Relaxed structures: FeCo3

In FeCo3, every Fe atom was replaced by Ti, Mn or Ru. Each began in the structure of FeCo3, and the atoms and the lattice relaxed within its symmetry.

TiCo3 (I4/mmm), spin-polarized, relaxed in PBE (VASP):
{"group": "I4/mmm", "cell": {"a": 3.595, "c": 7.308}, "sites": [["Co", "2a", 0, 0, 0], ["Co", "4d", 0, 0.5, 0.25], ["Ti", "2b", 0, 0, 0.5]]}

RuCo3 (C2/m), held on the lattice of FeCo3, spin-polarized, relaxed in PBE (VASP):
{"group": "C2/m", "cell": {"a": 8.31, "b": 2.513, "c": 4.325, "beta": 100.17}, "sites": [["Co", "2a", 0, 0, 0], ["Co", "4i", 0.2478, 0.5, 0.2422], ["Ru", "2d", 0, 0.5, 0.5]]}
